Relaxed structures from a DFT study of Pt on B's site in BN (P63/mmc)

They can include metastable forms and reference structures, such as a clean host or a free molecule. Learned potentials proposed many of the starting structures, and made any amorphous part.

A periodic cell (B99N100Pt, atomic moments summing to 0.8 μB), relaxed in r2SCAN+rVV10:
200
Lattice="12.5026 0 0 6.2513 10.8276 0 0 0 13.0573" pbc="T T T"
N 11.201 0.682 1.282
N 8.735 0.724 1.399
B 9.986 1.45 1.37
N 16.248 9.368 1.43
B 15.003 10.105 1.441
B 17.5 10.085 1.422
B 7.489 1.445 1.51
N 9.999 2.895 1.519
B 8.749 3.61 1.546
N 11.244 5.093 1.501
B 9.997 5.79 1.523
N 10.007 7.228 1.541
B 16.253 7.931 1.522
N 13.755 9.391 1.53
N 6.242 0.725 1.575
N 7.496 2.887 1.559
B 6.246 3.607 1.628
B 11.247 3.656 1.619
N 6.253 5.049 1.634
N 8.751 5.054 1.569
N 13.759 5.075 1.628
B 5.001 5.767 1.624
B 7.503 5.773 1.598
B 12.507 5.79 1.562
B 15.007 5.778 1.629
N 5 7.209 1.566
N 7.504 7.214 1.589
N 12.509 7.233 1.556
N 15.006 7.22 1.569
B 6.251 7.931 1.571
B 8.757 7.934 1.557
B 11.258 7.949 1.554
B 13.759 7.947 1.552
N 6.255 9.368 1.579
N 8.767 9.368 1.587
N 11.257 9.39 1.583
B 10.004 10.106 1.632
B 12.504 10.11 1.562
N 3.743 0.72 1.712
B 4.99 1.445 1.653
N 4.994 2.887 1.689
B 3.736 3.601 1.748
N 3.751 5.048 1.672
B 7.516 10.069 1.748
B 13.738 3.633 1.82
B 2.486 1.435 1.924
N 2.487 2.885 1.891
N 12.469 3.046 1.918
N 1.341 0.6 2.149
Pt 12.127 1.248 2.915
B 6.253 0.721 4.882
B 8.752 0.719 4.875
N 5.005 1.444 4.935
N 7.507 1.442 4.862
N 10.017 1.445 4.908
B 5.003 2.888 4.934
B 7.502 2.887 4.882
N 6.253 3.608 4.897
N 8.755 3.608 4.904
B 3.749 5.054 4.938
B 6.25 5.052 4.905
B 8.751 5.055 4.907
N 5 5.774 4.916
N 7.5 5.773 4.905
N 10 5.777 4.913
N 12.501 5.778 4.938
N 15.002 5.777 4.93
B 4.998 7.216 4.94
B 7.501 7.216 4.941
B 10 7.22 4.907
B 12.5 7.221 4.892
B 15 7.219 4.901
N 8.749 7.939 4.942
N 11.25 7.942 4.888
N 13.751 7.942 4.876
N 16.251 7.939 4.927
B 11.25 9.384 4.9
B 13.751 9.384 4.867
N 12.502 10.106 4.869
N 15.007 10.107 4.885
B 3.76 0.72 5.002
B 11.255 0.701 5.041
B 2.508 2.892 5.05
B 10.005 2.899 4.954
N 3.753 3.611 4.976
N 11.253 3.618 5.035
B 11.251 5.062 4.962
B 13.754 5.061 4.974
N 6.25 7.936 4.982
B 8.754 9.38 5.009
B 16.251 9.377 4.966
N 10.001 10.106 4.968
B 1.285 0.709 5.136
N 2.513 1.446 5.098
N 12.526 1.453 5.123
B 12.512 2.919 5.083
N 13.76 3.619 5.065
B 6.256 9.371 5.077
N 7.505 10.099 5.12
N 17.503 10.09 5.095
N 1.251 0.722 8.229
N 3.752 0.722 8.21
N 6.252 0.722 8.164
N 8.752 0.722 8.157
N 11.253 0.722 8.194
B 2.502 1.444 8.228
B 5.002 1.443 8.19
B 7.501 1.444 8.162
B 10.002 1.444 8.184
B 12.503 1.444 8.226
N 2.501 2.887 8.225
N 5.002 2.887 8.188
N 7.502 2.887 8.161
N 10.002 2.887 8.178
N 12.503 2.887 8.213
B 3.752 3.609 8.204
B 6.252 3.609 8.174
B 8.752 3.61 8.171
B 11.252 3.61 8.197
B 13.754 3.61 8.219
N 3.751 5.053 8.19
N 6.252 5.053 8.172
N 8.753 5.053 8.17
N 11.253 5.053 8.187
N 13.753 5.053 8.2
B 5.001 5.774 8.182
B 7.502 5.774 8.176
B 10.003 5.775 8.18
B 12.503 5.775 8.189
B 15.004 5.775 8.19
N 5.001 7.218 8.181
N 7.503 7.218 8.186
N 10.003 7.218 8.178
N 12.503 7.218 8.169
N 15.003 7.218 8.171
B 6.252 7.939 8.196
B 8.753 7.94 8.193
B 11.253 7.94 8.175
B 13.753 7.94 8.166
B 16.253 7.939 8.179
N 6.252 9.383 8.21
N 8.753 9.383 8.21
N 11.253 9.384 8.175
N 13.754 9.384 8.154
N 16.254 9.383 8.177
B 7.503 10.104 8.222
B 10.003 10.105 8.202
B 12.503 10.105 8.165
B 15.003 10.105 8.165
B 17.504 10.104 8.199
B 6.251 0.721 11.406
B 8.752 0.722 11.37
B 11.256 0.723 11.409
N 5.001 1.443 11.441
N 7.501 1.443 11.381
N 10.002 1.443 11.379
N 12.504 1.444 11.414
B 5 2.887 11.446
B 7.501 2.887 11.401
B 10.003 2.887 11.396
B 12.503 2.885 11.443
N 6.25 3.608 11.424
N 8.751 3.608 11.395
N 11.252 3.608 11.418
B 3.75 5.051 11.443
B 6.251 5.052 11.424
B 8.752 5.052 11.409
B 11.253 5.051 11.422
B 13.753 5.051 11.444
N 5.001 5.773 11.425
N 7.501 5.774 11.415
N 10.001 5.774 11.409
N 12.503 5.774 11.42
N 15.003 5.774 11.432
B 5.001 7.217 11.407
B 7.501 7.218 11.418
B 10.002 7.217 11.415
B 12.503 7.217 11.407
B 15.003 7.217 11.402
N 6.251 7.939 11.41
N 8.751 7.939 11.422
N 11.252 7.939 11.408
N 13.753 7.939 11.389
N 16.253 7.938 11.385
B 6.252 9.384 11.415
B 8.751 9.384 11.441
B 11.252 9.383 11.416
B 13.753 9.383 11.38
B 16.255 9.383 11.376
N 7.502 10.105 11.443
N 10.002 10.105 11.441
N 12.502 10.105 11.395
N 15.003 10.105 11.361
N 17.504 10.104 11.389
B 1.248 0.722 11.453
B 3.75 0.721 11.457
N 2.5 1.443 11.475
B 2.499 2.886 11.473
N 3.75 3.608 11.464
N 13.753 3.608 11.464

A periodic cell (B99N100Pt, charge +2, atomic moments summing to 0.7 μB), relaxed in r2SCAN+rVV10:
200
Lattice="12.5026 0 0 6.2513 10.8276 0 0 0 13.0573" pbc="T T T"
N 11.177 0.679 1.316
N 8.729 0.721 1.407
B 9.958 1.453 1.396
N 16.241 9.365 1.4
B 14.993 10.1 1.428
B 17.491 10.063 1.393
B 7.485 1.449 1.516
B 16.25 7.923 1.506
N 13.753 9.384 1.525
N 6.246 0.723 1.576
B 5.002 1.447 1.642
N 7.496 2.889 1.571
N 9.995 2.889 1.578
B 6.247 3.612 1.623
B 8.738 3.617 1.58
N 6.251 5.053 1.631
N 8.751 5.056 1.604
N 11.248 5.073 1.583
B 5.001 5.77 1.615
B 7.499 5.774 1.612
B 9.996 5.785 1.577
B 12.505 5.785 1.613
B 15.006 5.774 1.621
N 5 7.213 1.562
N 7.504 7.216 1.603
N 10.006 7.221 1.579
N 12.505 7.222 1.585
N 15.001 7.213 1.558
B 6.251 7.925 1.577
B 8.757 7.93 1.58
B 11.256 7.943 1.582
B 13.755 7.941 1.556
N 6.249 9.377 1.577
N 8.767 9.371 1.59
N 11.257 9.385 1.595
B 10.012 10.103 1.627
B 12.504 10.107 1.565
N 3.755 0.719 1.686
N 4.999 2.888 1.667
B 3.755 3.611 1.724
B 11.222 3.646 1.692
N 3.75 5.05 1.654
N 13.752 5.057 1.666
B 7.518 10.062 1.697
B 2.524 1.449 1.862
N 2.501 2.888 1.863
B 13.769 3.627 1.852
N 1.359 0.625 2.027
N 12.473 3.029 2.019
Pt 12.215 1.281 2.836
B 6.254 0.719 4.895
B 8.744 0.718 4.894
N 5.008 1.443 4.934
N 7.506 1.443 4.884
B 5.006 2.887 4.94
B 7.503 2.887 4.908
N 6.255 3.608 4.909
N 8.757 3.609 4.932
B 3.754 5.056 4.937
B 6.253 5.053 4.91
B 8.753 5.056 4.926
N 5.003 5.776 4.906
N 7.504 5.774 4.909
N 10.003 5.776 4.928
N 15.007 5.779 4.931
B 5.003 7.217 4.903
B 7.506 7.215 4.925
B 10.005 7.219 4.915
B 12.504 7.222 4.903
B 15.003 7.221 4.89
N 6.255 7.943 4.928
N 8.754 7.938 4.928
N 11.254 7.94 4.897
N 13.755 7.941 4.875
N 16.256 7.943 4.877
B 11.257 9.381 4.906
B 13.751 9.382 4.868
B 16.247 9.377 4.89
N 12.506 10.105 4.879
N 15.008 10.107 4.865
N 17.512 10.111 4.947
B 3.767 0.717 4.99
N 10.011 1.447 4.953
N 12.525 1.455 5.048
B 2.514 2.893 5.049
B 10.002 2.904 4.993
N 3.756 3.611 4.972
N 11.256 3.617 5.048
B 11.254 5.067 4.98
B 13.758 5.067 4.988
N 12.505 5.778 4.951
B 6.266 9.373 4.989
B 8.766 9.376 4.981
N 7.511 10.102 5.047
N 10.007 10.104 4.953
B 1.298 0.707 5.103
B 11.237 0.711 5.062
N 2.516 1.445 5.072
B 12.515 2.934 5.103
N 13.764 3.62 5.071
N 1.252 0.721 8.198
N 3.753 0.721 8.196
N 6.253 0.722 8.166
N 8.754 0.722 8.158
N 11.254 0.721 8.171
B 2.504 1.444 8.209
B 5.003 1.444 8.185
B 7.502 1.444 8.166
B 10.001 1.444 8.178
B 12.505 1.443 8.205
N 2.502 2.887 8.209
N 5.003 2.887 8.184
N 7.503 2.887 8.169
N 10.004 2.887 8.182
N 12.504 2.887 8.199
B 3.754 3.609 8.195
B 6.252 3.609 8.175
B 8.752 3.61 8.178
B 11.253 3.611 8.197
B 13.756 3.61 8.208
N 3.752 5.052 8.182
N 6.253 5.052 8.17
N 8.753 5.052 8.176
N 11.254 5.053 8.19
N 13.755 5.053 8.195
B 5.003 5.774 8.172
B 7.503 5.774 8.173
B 10.003 5.775 8.182
B 12.504 5.775 8.188
B 15.005 5.774 8.182
N 5.003 7.218 8.164
N 7.503 7.218 8.173
N 10.003 7.218 8.176
N 12.504 7.218 8.17
N 15.005 7.218 8.163
B 6.253 7.938 8.174
B 8.753 7.939 8.181
B 11.254 7.94 8.173
B 13.755 7.94 8.162
B 16.255 7.938 8.162
N 6.253 9.383 8.178
N 8.753 9.383 8.189
N 11.254 9.383 8.17
N 13.755 9.384 8.153
N 16.255 9.383 8.156
B 7.504 10.103 8.195
B 10.004 10.105 8.188
B 12.504 10.105 8.164
B 15.003 10.105 8.158
B 17.505 10.103 8.176
B 1.251 0.719 11.435
B 3.751 0.718 11.438
B 6.252 0.718 11.401
B 8.751 0.719 11.373
B 11.254 0.719 11.401
N 5.001 1.44 11.43
N 7.501 1.44 11.387
N 10.002 1.44 11.39
N 12.504 1.44 11.423
B 5.002 2.883 11.432
B 7.502 2.884 11.404
B 10.003 2.885 11.408
B 12.503 2.884 11.441
N 3.751 3.605 11.449
N 6.252 3.605 11.422
N 8.752 3.605 11.412
N 11.253 3.605 11.437
B 3.751 5.049 11.43
B 6.252 5.049 11.419
B 8.752 5.049 11.417
B 11.254 5.05 11.431
B 13.754 5.05 11.438
N 5.001 5.77 11.419
N 7.502 5.771 11.419
N 10.003 5.771 11.425
N 12.503 5.771 11.432
N 15.004 5.771 11.427
B 5.002 7.214 11.399
B 7.503 7.214 11.413
B 10.003 7.215 11.418
B 12.503 7.215 11.411
B 15.004 7.214 11.397
N 6.252 7.936 11.405
N 8.752 7.936 11.419
N 11.253 7.937 11.414
N 13.754 7.936 11.395
N 16.254 7.936 11.383
B 6.252 9.379 11.401
B 8.753 9.379 11.424
B 11.253 9.38 11.41
B 13.753 9.38 11.38
B 16.254 9.379 11.371
N 7.502 10.102 11.426
N 10.003 10.102 11.427
N 12.503 10.102 11.397
N 15.003 10.102 11.367
N 17.504 10.101 11.388
N 2.501 1.44 11.456
B 2.502 2.883 11.454
N 13.753 3.605 11.458

A periodic cell (B47N48Pt, charge -1, atomic moments summing to 1.6 μB), relaxed in r2SCAN+rVV10:
96
Lattice="3.7508 -6.4965 6.5286 -7.5016 0 6.5286 -5.001 -8.662 0" pbc="T T T"
N -3.604 -7.95 1.528
N 0.014 -1.409 1.522
B -3.721 -9.346 1.568
N -1.235 -3.581 1.648
B -2.49 -2.864 1.639
B 0.013 -2.848 1.589
N -2.503 -1.431 1.633
B -1.252 -0.684 1.559
B -2.442 -7.204 1.746
B -1.235 -5.026 1.723
N -3.737 -3.582 1.677
N -2.471 -5.744 1.869
B -3.737 -5.002 1.964
N -4.991 -5.597 2.483
B -4.981 -5.781 4.26
N -4.981 -7.232 4.632
N -6.24 -5.043 4.679
N -3.719 -5.045 4.677
B -6.215 -7.933 4.761
B -3.747 -7.93 4.755
N -7.476 -7.212 4.804
N -2.483 -7.213 4.805
B -7.468 -5.763 4.796
B -2.491 -5.764 4.799
B -6.229 -3.621 4.802
B -3.727 -3.623 4.807
N -4.978 -2.886 4.81
B -3.734 -12.261 4.9
N -4.98 -11.545 4.909
N -2.488 -11.534 4.883
B -7.476 -10.104 4.9
B -4.982 -10.098 4.879
B -2.488 -10.091 4.885
N -8.728 -9.38 4.891
N -6.23 -9.382 4.879
N -3.733 -9.378 4.862
N -1.231 -9.375 4.906
B -8.717 -7.934 4.868
B -1.24 -7.929 4.879
N 0.019 -7.211 4.913
B 0.013 -5.767 4.915
N -1.23 -5.046 4.914
N 1.269 -5.046 4.909
B -1.232 -3.604 4.913
N -2.479 -2.885 4.912
B -4.972 -1.449 4.872
Pt -1.237 -13.161 7.204
N -2.619 -14.447 8.056
B -3.742 -9.364 8.14
N -3.741 -7.921 8.099
N -1.249 -7.926 8.137
B -4.984 -7.196 8.117
B -2.494 -7.202 8.123
N -4.994 -5.752 8.131
B -6.241 -5.025 8.14
B -3.748 -5.034 8.133
N -6.238 -3.582 8.134
N -6.246 -12.255 8.21
B -7.488 -11.532 8.179
N -9.973 -10.095 8.191
N -7.48 -10.091 8.188
N -4.989 -10.089 8.188
N -2.498 -10.079 8.191
B -8.726 -9.365 8.216
B -6.233 -9.366 8.173
B -1.242 -9.365 8.179
N -6.223 -7.921 8.158
B -7.465 -7.196 8.217
B 0 -7.202 8.185
N -7.483 -5.75 8.19
N -2.507 -5.76 8.153
B -1.263 -5.038 8.218
N -3.737 -3.594 8.161
B -4.983 -2.866 8.16
B -3.783 -13.707 8.268
B -4.991 -11.534 8.26
N -8.691 -7.924 8.286
N -0.036 -5.763 8.269
N -3.755 -12.248 8.393
B -2.492 -11.501 8.485
N -6.224 -13.707 11.424
B -6.222 -12.259 11.43
N -7.469 -11.532 11.422
N -4.978 -11.54 11.429
B -7.48 -10.091 11.435
B -4.977 -10.098 11.433
N -6.229 -9.373 11.439
N -3.728 -9.377 11.425
B -6.235 -7.933 11.444
B -3.727 -7.939 11.44
N -4.98 -7.213 11.443
N -2.474 -7.216 11.423
B -7.454 -14.446 11.464
N -8.727 -13.718 11.542
B -8.73 -12.238 11.527
B -5 -5.781 11.472

A periodic cell (B47N48Pt, charge -2, atomic moments summing to 0.8 μB), relaxed in r2SCAN+rVV10:
96
Lattice="3.7508 -6.4965 6.5286 -7.5016 0 6.5286 -5.001 -8.662 0" pbc="T T T"
N -3.632 -8.019 1.29
B -2.498 -7.225 1.494
N -2.495 -5.764 1.538
B -3.718 -9.385 1.569
B -1.255 -5.048 1.57
N -3.732 -3.57 1.603
N -1.239 -3.6 1.589
B -2.49 -2.865 1.563
B 0.009 -2.868 1.629
N -2.496 -1.433 1.563
B -3.769 -5.032 1.68
N 0.017 -1.442 1.677
B -1.252 -0.686 1.752
N -4.978 -5.668 1.898
N -6.318 -7.99 2.156
B -3.758 -12.297 4.819
N -5.006 -11.565 4.832
N -2.51 -11.558 4.82
B -5.004 -10.12 4.846
B -2.507 -10.122 4.845
B -6.242 -7.954 4.828
N -0.001 -7.239 4.843
B 0.001 -5.788 4.823
N -1.256 -5.068 4.829
N 1.232 -5.068 4.813
B -1.252 -3.626 4.843
B -5.002 -1.462 4.845
B -7.5 -10.121 4.87
N -8.751 -9.4 4.861
N -6.253 -9.403 4.876
N -3.755 -9.397 4.851
N -1.252 -9.401 4.862
B -8.744 -7.954 4.867
B -3.756 -7.952 4.856
B -1.249 -7.956 4.852
N -7.499 -7.234 4.894
N -4.996 -7.232 4.909
N -2.5 -7.235 4.853
B -7.499 -5.794 4.893
B -4.998 -5.797 4.864
B -2.503 -5.792 4.851
N -6.249 -5.073 4.903
N -3.748 -5.068 4.889
B -6.251 -3.634 4.875
B -3.752 -3.628 4.874
N -5.001 -2.906 4.873
N -2.503 -2.903 4.871
Pt -1.654 -13.777 6.938
N -3.743 -7.915 8.129
N -1.241 -7.916 8.098
B -4.991 -7.201 8.139
B -2.488 -7.203 8.11
B 0.014 -7.197 8.113
N -7.492 -5.767 8.119
N -4.994 -5.761 8.132
N -2.495 -5.761 8.111
B -6.247 -5.041 8.138
B -3.742 -5.045 8.136
B -1.239 -5.039 8.145
N -6.237 -3.603 8.149
N -6.235 -12.257 8.187
B -7.481 -11.542 8.175
N -9.965 -10.122 8.214
N -7.478 -10.1 8.178
N -4.986 -10.087 8.203
B -8.732 -9.379 8.182
B -6.232 -9.372 8.172
B -3.738 -9.357 8.193
B -1.238 -9.362 8.156
N -8.722 -7.937 8.166
N -6.234 -7.929 8.155
B -7.488 -7.211 8.153
N -0.005 -5.755 8.164
N -3.73 -3.608 8.165
B -4.981 -2.888 8.189
B -4.971 -11.539 8.267
N -2.499 -10.058 8.251
B -3.734 -13.723 8.414
N -3.746 -12.243 8.429
B -2.456 -11.515 8.393
N -8.735 -13.724 11.315
B -3.762 -7.966 11.342
N -5.005 -7.268 11.322
N -2.5 -7.242 11.329
B -7.484 -14.463 11.353
N -6.243 -13.731 11.366
B -8.75 -12.278 11.41
B -6.25 -12.286 11.405
N -7.494 -11.561 11.401
N -5 -11.569 11.428
B -7.502 -10.125 11.397
B -5.002 -10.128 11.4
N -6.253 -9.411 11.375
N -3.748 -9.411 11.379
B -6.246 -7.965 11.356
B -5.003 -5.817 11.596

A periodic cell (B47N48Pt, charge +2, net moment 1 μB), relaxed in HSE06:
96
Lattice="3.7508 -6.4965 6.5286 -7.5016 0 6.5286 -5.001 -8.662 0" pbc="T T T"
B -1.27 -0.781 1.437
B -2.503 -2.899 1.533
N -3.756 -3.601 1.594
N -1.253 -3.612 1.592
B 0.002 -2.904 1.591
N -0.002 -1.448 1.579
B -3.727 -9.439 1.657
B -1.243 -5.05 1.664
B -2.457 -7.205 1.761
N -2.501 -5.772 1.761
B -3.725 -5.025 1.751
N -3.636 -8.024 1.908
N -5.02 -5.632 1.912
Pt -5.209 -7.343 2.772
B -3.747 -12.274 4.888
N -2.498 -11.553 4.904
N -5 -11.547 4.896
B -7.514 -10.109 4.884
B -4.992 -10.117 4.94
B -2.487 -10.117 4.93
N -8.752 -9.381 4.864
N -6.247 -9.379 4.912
N -1.247 -9.387 4.906
B -8.768 -7.944 4.883
B -1.235 -7.947 4.919
N -7.5 -7.215 4.919
N -4.987 -7.208 4.916
N 0.002 -7.219 4.873
B -7.509 -5.759 4.945
B 0.001 -5.776 4.879
N 1.249 -5.053 4.874
N -1.25 -5.049 4.901
B -6.256 -3.593 4.923
B -3.751 -3.594 4.925
B -1.251 -3.606 4.894
N -5.002 -2.883 4.9
N -2.5 -2.881 4.886
B -5.008 -1.441 4.871
N -3.744 -9.387 4.968
B -6.284 -7.956 4.997
B -3.701 -7.96 5.007
N -2.49 -7.216 4.975
B -2.491 -5.767 4.96
B -4.996 -5.719 5.011
N -6.252 -5.044 4.973
N -3.745 -5.042 4.981
N -2.598 -14.487 7.948
B -3.817 -13.695 7.975
N 1.232 -7.958 7.964
B -0.017 -7.221 7.991
N -0.029 -5.773 7.977
N -6.255 -12.266 8.105
N -3.761 -12.263 8.121
B -7.504 -11.547 8.127
B -5.02 -11.535 8.118
N -9.983 -10.122 8.11
N -7.496 -10.104 8.136
N -5.004 -10.097 8.13
N -2.512 -10.078 8.111
B -8.738 -9.389 8.142
B -6.252 -9.377 8.139
B -3.764 -9.362 8.113
B -1.255 -9.369 8.103
N -6.25 -7.935 8.127
N -3.757 -7.927 8.113
N -1.257 -7.933 8.07
B -5.004 -7.207 8.144
B -2.507 -7.208 8.102
N -5.005 -5.768 8.145
N -2.509 -5.77 8.114
B -3.754 -5.049 8.138
B -1.274 -5.044 8.067
N -6.251 -3.609 8.145
N -3.748 -3.61 8.13
B -4.994 -2.902 8.122
B -2.54 -11.499 8.195
N -8.739 -7.943 8.163
B -7.491 -7.212 8.159
N -7.503 -5.772 8.172
B -6.252 -5.05 8.159
B -7.507 -14.439 11.396
N -8.753 -13.718 11.408
N -6.253 -13.717 11.408
B -8.749 -12.277 11.414
B -6.255 -12.274 11.414
N -7.5 -11.554 11.417
N -5 -11.55 11.43
B -7.498 -10.111 11.41
B -5.003 -10.103 11.41
N -6.251 -9.387 11.392
N -3.752 -9.382 11.411
B -6.25 -7.944 11.386
B -3.754 -7.938 11.389
N -5.002 -7.219 11.384
N -2.502 -7.219 11.394
B -5.002 -5.776 11.395

A periodic cell (B47N48Pt, charge +1), relaxed in HSE06:
96
Lattice="3.7508 -6.4965 6.5286 -7.5016 0 6.5286 -5.001 -8.662 0" pbc="T T T"
B -1.265 -0.756 1.372
B -2.503 -2.899 1.536
N -3.752 -3.608 1.618
N -1.251 -3.613 1.602
B 0.001 -2.894 1.592
N -0.003 -1.446 1.564
B -3.731 -9.422 1.674
B -1.247 -5.053 1.691
B -2.479 -7.214 1.825
N -2.5 -5.773 1.817
B -3.74 -5.039 1.811
N -3.647 -8.031 1.982
N -5.029 -5.639 1.981
Pt -5.29 -7.394 2.755
N 1.249 -5.053 4.843
B -3.747 -12.275 4.871
N -2.499 -11.553 4.889
N -4.999 -11.545 4.888
B -7.508 -10.105 4.872
B -4.988 -10.113 4.938
B -2.49 -10.115 4.93
N -8.749 -9.38 4.853
N -6.242 -9.374 4.906
N -1.247 -9.387 4.906
B -8.761 -7.942 4.87
B -1.238 -7.945 4.918
N -7.492 -7.214 4.915
N 0.002 -7.219 4.86
B -7.505 -5.759 4.948
B 0.002 -5.775 4.862
N -1.248 -5.048 4.894
B -6.254 -3.597 4.925
B -3.749 -3.594 4.926
B -1.249 -3.606 4.885
N -5.001 -2.882 4.901
N -2.498 -2.878 4.881
B -5.006 -1.44 4.862
N -3.742 -9.385 4.985
B -3.707 -7.951 5.027
B -6.263 -7.944 5.009
N -4.976 -7.201 4.995
N -2.486 -7.214 4.988
B -2.491 -5.767 4.963
B -4.99 -5.729 5.033
N -6.25 -5.044 4.991
N -3.741 -5.038 4.995
N -2.574 -14.479 7.785
B -3.787 -13.709 7.906
N 1.24 -7.96 7.933
N -0.02 -5.772 7.939
B -0.005 -7.219 7.968
B -1.26 -5.045 8.047
N -6.249 -12.265 8.089
N -3.753 -12.27 8.099
B -7.497 -11.543 8.117
B -5.005 -11.541 8.109
N -9.983 -10.117 8.107
N -7.492 -10.101 8.132
N -4.998 -10.099 8.131
N -2.506 -10.079 8.111
B -8.739 -9.383 8.149
B -6.246 -9.377 8.141
B -3.755 -9.365 8.114
B -1.248 -9.373 8.112
N -6.246 -7.933 8.135
N -3.75 -7.926 8.116
N -1.248 -7.933 8.066
B -4.998 -7.207 8.145
B -2.497 -7.209 8.099
N -5 -5.767 8.142
N -2.502 -5.769 8.104
B -3.747 -5.047 8.13
N -6.248 -3.606 8.145
N -3.743 -3.607 8.12
B -4.991 -2.895 8.117
B -2.525 -11.509 8.209
N -8.742 -7.939 8.19
B -7.495 -7.212 8.174
N -7.499 -5.771 8.187
B -6.249 -5.047 8.162
B -7.507 -14.438 11.371
N -8.752 -13.718 11.357
N -6.25 -13.717 11.388
B -8.751 -12.279 11.392
B -6.254 -12.274 11.404
N -7.501 -11.555 11.402
N -5 -11.551 11.428
B -7.5 -10.112 11.405
B -5.004 -10.105 11.405
N -6.252 -9.388 11.383
N -3.753 -9.383 11.406
B -6.25 -7.944 11.371
B -3.754 -7.94 11.373
N -5.002 -7.221 11.355
N -2.501 -7.219 11.374
B -5 -5.776 11.366

A periodic cell (B47N48Pt, net moment 1 μB), relaxed in HSE06:
96
Lattice="3.7508 -6.4965 6.5286 -7.5016 0 6.5286 -5.001 -8.662 0" pbc="T T T"
B -1.256 -0.744 1.394
B -2.503 -2.891 1.526
N -3.75 -3.589 1.582
N -1.256 -3.621 1.59
B -0.004 -2.899 1.577
N 0.002 -1.462 1.551
B -3.728 -9.429 1.701
B -1.269 -5.064 1.688
N -2.518 -5.782 1.816
B -3.768 -5.027 1.781
B -2.51 -7.236 1.852
N -5.038 -5.605 1.921
N -3.655 -8.064 2.052
Pt -5.342 -7.409 2.846
N 1.249 -5.052 4.845
B -3.748 -12.273 4.884
N -2.499 -11.551 4.893
N -5 -11.549 4.916
B -7.505 -10.107 4.929
B -2.494 -10.112 4.943
N -8.749 -9.38 4.88
N -1.248 -9.385 4.903
B -8.757 -7.94 4.879
B -1.241 -7.943 4.914
N -7.491 -7.215 4.91
N 0.002 -7.218 4.857
B -7.501 -5.761 4.938
B 0.001 -5.774 4.863
N -1.249 -5.049 4.896
B -6.254 -3.598 4.921
B -3.751 -3.599 4.927
B -1.25 -3.607 4.905
N -5.001 -2.881 4.902
N -2.5 -2.883 4.909
B -5.005 -1.439 4.873
B -4.993 -10.113 4.991
N -6.249 -9.39 5.007
N -3.744 -9.388 5.02
B -6.254 -7.953 5.008
B -3.715 -7.951 5.034
N -4.976 -7.205 5.042
N -2.488 -7.215 4.986
B -2.494 -5.769 4.955
B -4.992 -5.739 5.018
N -6.251 -5.042 4.991
N -3.743 -5.041 4.985
N -2.56 -14.477 7.799
B -3.766 -13.703 7.904
N 1.244 -7.953 7.942
N -0.014 -5.764 7.941
B 0.001 -7.211 7.97
B -1.254 -5.043 8.048
N -6.249 -12.264 8.089
N -3.752 -12.256 8.065
B -7.497 -11.547 8.119
B -4.998 -11.541 8.093
N -9.981 -10.134 8.1
N -7.494 -10.106 8.139
N -5.001 -10.095 8.124
N -2.514 -10.053 8.062
B -6.248 -9.379 8.143
B -3.758 -9.355 8.094
B -1.248 -9.362 8.079
N -6.253 -7.935 8.147
N -3.756 -7.917 8.119
N -1.249 -7.92 8.056
B -2.498 -7.205 8.095
N -2.501 -5.766 8.107
B -3.75 -5.051 8.134
N -6.251 -3.617 8.137
N -3.743 -3.615 8.121
B -4.993 -2.904 8.11
B -2.509 -11.489 8.168
B -8.745 -9.39 8.153
N -8.752 -7.946 8.197
B -7.508 -7.22 8.18
B -5.005 -7.207 8.15
N -7.51 -5.778 8.191
N -5.005 -5.769 8.151
B -6.259 -5.054 8.162
B -7.505 -14.435 11.375
N -8.751 -13.715 11.357
N -6.249 -13.715 11.389
B -8.751 -12.275 11.396
B -6.253 -12.272 11.4
N -7.5 -11.551 11.397
N -4.999 -11.549 11.419
B -7.501 -10.109 11.402
B -5.002 -10.103 11.399
N -6.252 -9.385 11.377
N -3.752 -9.381 11.399
B -6.25 -7.941 11.369
B -3.753 -7.937 11.373
N -5.002 -7.218 11.353
N -2.501 -7.216 11.376
B -5 -5.774 11.373
